Crystal record: K2CdThTe4 (P2/m)

K2CdThTe4 was derived from Li2CaThTe4 (P2/m) by replacing Ca by Cd, then replacing Li by K.

Method
Structure relaxed by r2SCAN in our DFT code. Also run on that structure: the hybrid HSE06 (our DFT code). Relaxed separately: PBEsol (our DFT code) and the machine-learned potential PET-MAD-S 1.6.

Computing times, on virtual CPUs of a shared Intel Xeon server
Method | k-points | One run
r2SCAN (our DFT code) | 4×6×4 | 2.8 min on 2 CPUs
PBEsol (our DFT code) | 4×6×4 | 2.5 min on 1 CPU
MS0 (VASP) | 4×6×4 | not given
HSE06 (our DFT code) | 2×4×2 | 3.4 min on 1 CPU
DSH (VASP) | 2×4×2 | not given
PET-MAD-S 1.6 | n/a | under 1 s on 1 CPU
One run is the wall time to compute the 8-atom cell from scratch, at fixed geometry with those k-points, plus any analysis of its bands, orbitals and charges, which differs between methods. One run of DSH (VASP) leaves out the run for its permittivity.

Spin-orbit coupling is left out of the properties listed below, though the crystal holds Te and Th.

Structure
{"space_group": "P2/m (No. 10)", "abc_angstrom": [7.902, 4.53, 8.655], "angles": [90, 109.01, 90], "sites": [["K", "1a", 0, 0, 0], ["K", "1e", 0.5, 0.5, 0], ["Cd", "1f", 0, 0.5, 0.5], ["Te", "2m", 0.227, 0, 0.6981], ["Te", "2n", 0.2691, 0.5, 0.2785], ["Th", "1g", 0.5, 0, 0.5]]}

K has 6 Te at 3.46 to 3.62 Å; Th has 6 Te at 3.14 to 3.16 Å; Cd has 6 Te at 3.05 to 3.29 Å.

Properties
Property | r2SCAN | HSE06 | PBEsol | PET-MAD-S 1.6
Band gap (eV) | 1.29 | 1.56 | 0.94 | n/a
Formation energy (eV/atom) | −1.200 | n/a | −0.936 | −1.229
Volume per atom (Å³) | 36.62 | n/a | 35.20 | 36.28
Bulk modulus (GPa) | n/a | n/a | 27 | 27
Harmonic-mean electron mass (m_e) | 0.542 | n/a | 0.577 | n/a
Harmonic-mean hole mass (m_e) | 0.60 | n/a | 0.53 | n/a

In r2SCAN the gap is indirect; the valence edge is mainly Te p; the conduction edge is mainly Cd s and Th d.

Stability
At 0 K, r2SCAN finds a vibration that is very soft or unstable.